Relaxed structures: In4Se3S

One point defect at a time was put into In4Se3S: S vacancy; Se vacancy (site 1 of 3); In interstitial. The perfect cell has 32 atoms. Its lattice was held, and the atoms relaxed.

In4Se3S (Pm), relaxed in r2SCAN+D3(BJ) (our DFT code):
{"group": "Pm", "cell": {"a": 6.9, "b": 3.986, "c": 8.683, "beta": 105.32}, "sites": [["In", "1a", 0.1107, 0, 0.3335], ["In", "1a", 0.9969, 0, 0.0008], ["In", "1b", 0.5027, 0.5, 0.9977], ["In", "1b", 0.6106, 0.5, 0.3305], ["S", "1a", 0.6229, 0, 0.8659], ["Se", "1a", 0.8266, 0, 0.4848], ["Se", "1b", 0.1153, 0.5, 0.8478], ["Se", "1b", 0.3296, 0.5, 0.4853]]}

In4Se3S (Pm), relaxed in rVV10 (our DFT code):
{"group": "Pm", "cell": {"a": 7.054, "b": 4.074, "c": 8.626, "beta": 105.73}, "sites": [["In", "1a", 0.1122, 0, 0.3383], ["In", "1a", 0.9952, 0, 0.9967], ["In", "1b", 0.5015, 0.5, 0.9928], ["In", "1b", 0.612, 0.5, 0.3344], ["S", "1a", 0.6208, 0, 0.8583], ["Se", "1a", 0.8287, 0, 0.4929], ["Se", "1b", 0.1125, 0.5, 0.8394], ["Se", "1b", 0.3326, 0.5, 0.4935]]}

In4Se3S (Pm), relaxed in LDA (CP2K):
{"group": "Pm", "cell": {"a": 6.83, "b": 3.945, "c": 8.456, "beta": 105.54}, "sites": [["In", "1a", 0.1114, 0, 0.3362], ["In", "1a", 0.9956, 0, 0.9987], ["In", "1b", 0.5024, 0.5, 0.995], ["In", "1b", 0.6116, 0.5, 0.3327], ["S", "1a", 0.6203, 0, 0.8575], ["Se", "1a", 0.829, 0, 0.493], ["Se", "1b", 0.1128, 0.5, 0.84], ["Se", "1b", 0.3324, 0.5, 0.493]]}

A neutral S vacancy in In4Se3S (Pm), 32-atom cell, relaxed in r2SCAN+D3(BJ) (our DFT code):
31
Lattice="4.6034 0 8.3766 -6.9003 7.9715 -0.0026 -6.9003 -7.9715 -0.0026" pbc="T T T"
In -10.361 -1.994 2.736
In -0.043 0 2.741
In -10.361 1.994 2.736
In -6.879 -3.978 2.78
In -3.399 -1.933 2.819
In -6.909 0 2.781
In -3.399 1.933 2.819
In -6.879 3.978 2.78
Se -5.744 -5.996 4.043
Se -2.299 -3.994 4.034
Se -9.227 0 4.037
Se -2.299 3.994 4.034
Se -5.744 5.996 4.043
Se -5.728 -1.983 4.057
Se -5.728 1.983 4.057
Se -2.275 0 4.19
Se -1.021 -1.963 7.14
Se -8.172 -1.923 7.126
Se -8.172 1.923 7.126
Se -1.021 1.963 7.14
S -4.591 0 7.244
S -4.592 -4.001 7.29
S -4.592 4.001 7.29
In -5.791 -1.977 8.327
In 4.124 0 8.32
In -5.791 1.977 8.327
In -2.284 -3.96 8.369
In 1.358 -1.838 8.369
In -2.304 0 8.368
In 1.358 1.838 8.369
In -2.284 3.96 8.369

A neutral S vacancy in In4Se3S (Pm), 32-atom cell, relaxed in rVV10 (our DFT code):
31
Lattice="4.7094 0 8.3065 -7.0543 8.1487 -0.0054 -7.0543 -8.1487 -0.0054" pbc="T T T"
In -10.59 -2.039 2.747
In -0.027 0 2.727
In -10.59 2.039 2.747
In -7.03 -4.073 2.794
In -3.478 -1.981 2.833
In -7.066 0 2.794
In -3.478 1.981 2.833
In -7.03 4.073 2.794
Se -5.867 -6.134 4.081
Se -2.349 -4.08 4.07
Se -5.859 -2.028 4.091
Se -9.437 0 4.073
Se -5.859 2.028 4.091
Se -2.349 4.08 4.07
Se -5.867 6.134 4.081
Se -2.321 0 4.205
Se -8.338 -1.973 6.983
Se -1.054 -2.009 7.004
Se -8.338 1.973 6.983
Se -1.054 2.009 7.004
S -4.69 0 7.119
S -4.682 -4.076 7.157
S -4.682 4.076 7.157
In -5.911 -2.019 8.217
In 4.199 0 8.178
In -5.911 2.019 8.217
In -2.331 -4.052 8.26
In 1.387 -1.901 8.25
In -2.357 0 8.259
In 1.387 1.901 8.25
In -2.331 4.052 8.26

A neutral S vacancy in In4Se3S (Pm), 32-atom cell, relaxed in LDA (CP2K):
31
Lattice="4.5588 0 8.1501 -6.8299 7.8901 -0.0046 -6.8299 -7.8901 -0.0046" pbc="T T T"
In -6.813 -3.936 2.721
In -10.252 -1.976 2.671
In -6.837 0 2.724
In -0.05 0 2.693
In -10.252 1.976 2.671
In -6.813 3.936 2.721
In -3.363 -1.912 2.757
In -3.363 1.912 2.757
Se -5.684 -5.934 3.988
Se -2.278 -3.952 3.99
Se -5.67 -1.964 4.008
Se -9.136 0 3.984
Se -5.67 1.964 4.008
Se -2.278 3.952 3.99
Se -5.684 5.934 3.988
Se -2.255 0 4.148
Se -8.093 -1.897 6.865
Se -1 -1.941 6.881
Se -8.093 1.897 6.865
Se -1 1.941 6.881
S -4.54 -3.965 7.02
S -4.541 0 6.977
S -4.54 3.965 7.02
In -2.26 -3.915 8.118
In -5.727 -1.961 8.071
In 1.363 -1.804 8.118
In -2.28 0 8.119
In 4.072 0 8.085
In 1.363 1.804 8.118
In -5.727 1.961 8.071
In -2.26 3.915 8.118

A neutral Se vacancy (site 1 of 3) in In4Se3S (Pm), 32-atom cell, relaxed in r2SCAN+D3(BJ) (our DFT code):
31
Lattice="4.6034 0 8.3766 -6.9003 7.9715 -0.0026 -6.9003 -7.9715 -0.0026" pbc="T T T"
In -6.908 -4.007 0.013
In -3.441 -1.994 0.003
In -3.441 1.994 0.003
In -6.908 4.007 0.013
In -0.027 0 0.057
In -6.853 -4.04 2.802
In -3.517 -1.993 2.793
In -10.142 -1.726 2.768
In -7.318 0 2.791
In 0.02 0 2.84
In -10.142 1.726 2.768
In -3.517 1.993 2.793
In -6.853 4.04 2.802
Se -2.314 -4.049 4.006
Se -5.876 -1.92 4.014
Se -5.876 1.92 4.014
Se -2.314 4.049 4.006
Se -5.587 -6.023 4.051
Se -2.316 0 4.071
Se -5.587 6.023 4.051
Se -8.052 -1.963 7.102
Se -1.155 -2.001 7.108
S -4.584 0 7.1
Se -8.052 1.963 7.102
Se -1.155 2.001 7.108
S -4.592 -3.984 7.287
S 2.312 0 7.286
S -4.592 3.984 7.287
In -5.692 -1.93 8.32
In -5.692 1.93 8.32
In -2.371 0 8.36

A neutral Se vacancy (site 1 of 3) in In4Se3S (Pm), 32-atom cell, relaxed in rVV10 (our DFT code):
31
Lattice="4.7094 0 8.3065 -7.0543 8.1487 -0.0054 -7.0543 -8.1487 -0.0054" pbc="T T T"
In -0.031 0 0.03
In -7.008 -4.129 2.82
In -3.589 -2.043 2.799
In -10.371 -1.764 2.781
In -7.477 0 2.808
In -10.371 1.764 2.781
In -3.589 2.043 2.799
In -7.008 4.129 2.82
In 0.021 0 2.863
Se -2.367 -4.137 4.048
Se -5.995 -1.968 4.047
Se -5.995 1.968 4.047
Se -2.367 4.137 4.048
Se -5.718 -6.155 4.093
Se -2.372 0 4.1
Se -5.718 6.155 4.093
Se -1.175 -2.051 6.973
Se -8.237 -2.005 6.966
S -4.68 0 6.983
Se -8.237 2.005 6.966
Se -1.175 2.051 6.973
S -4.687 -4.07 7.155
S 2.373 0 7.162
S -4.687 4.07 7.155
In -5.82 -1.979 8.203
In -2.411 0 8.25
In -5.82 1.979 8.203
In -2.357 -4.097 8.285
In 1.198 -2.041 8.264
In 1.198 2.041 8.264
In -2.357 4.097 8.285

A neutral Se vacancy (site 1 of 3) in In4Se3S (Pm), 32-atom cell, relaxed in LDA (CP2K):
31
Lattice="4.5588 0 8.1501 -6.8299 7.8901 -0.0046 -6.8299 -7.8901 -0.0046" pbc="T T T"
In -6.843 -3.966 -0.003
In -0.028 0 0.044
In -6.843 3.966 -0.003
In -3.482 -1.979 2.739
In -10.026 -1.688 2.71
In -7.254 0 2.722
In -10.026 1.688 2.71
In -3.482 1.979 2.739
In -6.783 -4.003 2.751
In 0.019 0 2.791
In -6.783 4.003 2.751
Se -5.521 -5.962 4.007
Se -2.293 -4.016 3.965
Se -5.823 -1.894 3.965
Se -2.297 0 4.027
Se -5.823 1.894 3.965
Se -2.293 4.016 3.965
Se -5.521 5.962 4.007
Se -1.14 -1.983 6.85
S -4.536 0 6.833
Se -1.14 1.983 6.85
Se -7.967 -1.944 6.851
Se -7.967 1.944 6.851
S -4.542 -3.941 7.021
S 2.292 0 7.03
S -4.542 3.941 7.021
In 1.157 -1.976 8.133
In -5.627 -1.909 8.075
In -2.349 0 8.103
In -5.627 1.909 8.075
In 1.157 1.976 8.133

A neutral In interstitial in In4Se3S (Pm), 32-atom cell, relaxed in r2SCAN+D3(BJ) (our DFT code):
33
Lattice="4.6034 0 8.3766 -6.9003 7.9715 -0.0026 -6.9003 -7.9715 -0.0026" pbc="T T T"
In -6.798 -3.942 0.023
In -13.698 0.008 0.021
In -10.34 -2.089 0.089
In -3.44 -1.845 0.092
In -6.86 -0.076 0.139
In -6.86 4.114 0.139
In -10.37 2.019 0.259
In -3.267 2.019 2.541
In -6.735 -3.945 2.823
In 0.166 0.012 2.826
In -10.36 -1.962 2.856
In -3.46 -1.971 2.858
In -6.91 -0.113 2.883
In -6.91 4.152 2.883
In -10.321 2.019 3.013
Se -5.66 2.019 3.803
Se -2.213 0.051 4.008
Se -2.213 3.987 4.008
Se -5.745 -5.952 4.226
Se -2.268 -3.914 4.201
Se -5.684 -1.978 4.25
Se -9.168 -0.02 4.199
Se -5.684 6.016 4.25
In -3.602 2.019 5.817
Se -7.98 -2.001 7.086
Se -1.08 -1.932 7.089
Se -7.924 2.019 7.131
S -4.45 -3.891 7.22
S 2.451 -0.043 7.223
Se -1.079 2.019 7.338
S -4.611 -0.005 7.513
S -4.611 4.043 7.513
In 1.413 2.019 8.197

A neutral In interstitial in In4Se3S (Pm), 32-atom cell, relaxed in rVV10 (our DFT code):
33
Lattice="4.7094 0 8.3065 -7.0543 8.1487 -0.0054 -7.0543 -8.1487 -0.0054" pbc="T T T"
In -10.588 -2.15 0.062
In -3.533 -1.871 0.067
In -7.046 -0.101 0.113
In -7.046 4.229 0.113
In -10.632 2.064 0.268
In -3.245 2.064 2.454
In -6.85 -4.029 2.838
In 0.204 0.008 2.843
In -10.567 -2.023 2.878
In -3.513 -1.998 2.883
In -7.062 -0.146 2.891
In -7.062 4.274 2.891
In -10.524 2.064 3.069
Se -5.761 2.064 3.688
Se -2.232 0.061 4.016
Se -2.232 4.067 4.016
Se -2.303 -3.99 4.245
Se -9.358 -0.03 4.24
Se -5.86 -6.085 4.283
Se -5.79 -2.016 4.301
Se -5.79 6.144 4.301
In -3.762 2.064 5.756
Se -8.165 -2.05 6.945
Se -1.11 -1.971 6.951
Se -8.101 2.064 7
S -4.541 -3.955 7.084
S 2.514 -0.066 7.089
Se -1.152 2.064 7.233
S -4.75 -0.015 7.436
S -4.75 4.143 7.436
In 1.426 2.064 7.984
In -2.25 -4.026 8.294
In -9.304 0.006 8.289

A neutral In interstitial in In4Se3S (Pm), 32-atom cell, relaxed in LDA (CP2K):
33
Lattice="4.5588 0 8.1501 -6.8299 7.8901 -0.0046 -6.8299 -7.8901 -0.0046" pbc="T T T"
In -6.734 -3.901 0.006
In -13.564 0.008 0.001
In -10.243 -2.081 0.075
In -3.413 -1.812 0.08
In -6.799 -0.089 0.118
In -6.799 4.085 0.118
In -10.275 1.998 0.244
In -3.189 1.998 2.442
In -6.651 -3.902 2.769
In -10.251 -1.944 2.806
In -3.421 -1.949 2.811
In -6.841 -0.138 2.824
In 0.179 0.009 2.773
In -6.841 4.135 2.824
In -10.209 1.998 2.964
Se -5.584 1.998 3.686
Se -2.184 0.057 3.952
Se -2.184 3.94 3.952
Se -5.686 -5.892 4.187
Se -2.24 -3.871 4.162
Se -5.621 -1.961 4.218
Se -9.07 -0.022 4.157
Se -5.621 5.958 4.218
In -3.592 1.998 5.653
Se -7.896 -1.977 6.82
Se -1.066 -1.916 6.825
S -4.395 -3.833 6.945
S 2.435 -0.061 6.95
Se -7.844 1.998 6.871
Se -1.09 1.998 7.086
S -4.577 -0.009 7.268
S -4.577 4.005 7.268
In 1.406 1.998 7.902
